Tetragonal In3PAs2 from first principles

In3PAs2 was modelled from In3PSb2 (P4/mmm; itself made from InSb by substitution) by replacing Sb by As.

Method
r2SCAN: meta-GGA DFT (our DFT code), gave the structure
PBEsol: plane-wave DFT (our DFT code), relaxed for itself
RPA@r2SCAN: random-phase approximation (VASP), at the r2SCAN geometry

Computing times, on virtual CPUs of a shared Intel Xeon server
Method | k-points | One run
r2SCAN (our DFT code) | 11×11×3 | 50 s on 1 CPU
r2SCAN (VASP) | 11×11×3 | not given
PBEsol (our DFT code) | 11×11×3 | 38 s on 1 CPU
OFR2 (VASP) | 11×11×3 | not given
HSE06 (our DFT code) | 9×9×3 | 88 s on 4 CPUs
RPA@r2SCAN (VASP) | n/a | not given
One run is the wall time to compute the 6-atom cell from scratch, at fixed geometry with those k-points, plus any analysis of its bands, orbitals and charges, which differs between methods. The RPA's time for a cell covers about twenty starts of its program, on the primitive cell and several k-meshes, which count as one run.

The cell's proportions changed by 41% as it relaxed. A machine-learned potential finds that this structure, once disturbed, distorts and gains at least 219 meV per atom. The formation energy's elemental references include orthorhombic P. The RPA's numerical error is about 5 meV per atom in a crystal with a clear gap and 15 in one without, or at times three times that, so it doesn't resolve smaller differences. The density of states is a broadened average over interpolated bands, and can be 20% or more from the value at the Fermi level itself. A review of the runs doubts the volume per atom, density of states, formation energy and highest phonon at Γ from PBEsol (our DFT code), as the cell's symmetry or starting geometry may have kept it from a lower structure.

Properties
Property | r2SCAN | PBEsol | RPA@r2SCAN
Formation energy (eV/atom) | 0.227 | 0.203 | 0.220
Volume per atom (Å³) | 22.74 | 21.03 | n/a
Density of states at E_F (states/eV per atom) | 0.41 | 0.47 | n/a
Highest phonon at Γ (cm⁻¹) | n/a | 136 | n/a

It has no band gap in r2SCAN, and the states at the Fermi level are mainly As p, P p and In s. It has none in HSE06 either.

Stability
At 0 K, PBEsol finds it unstable, with imaginary vibration at the zone centre (down to 137i cm⁻¹). In r2SCAN it is unstable against its elements.

Structure
The crystal is tetragonal (P4/mmm). Its primitive cell in POSCAR format:
In3PAs2
1.0
3.7248 0 0
0 3.7248 0
0 0 9.8355
P In As
1 3 2
Direct
0.5 0.5 0.5
0 0 0
0 0 0.3486
0 0 0.6514
0.5 0.5 0.1321
0.5 0.5 0.8679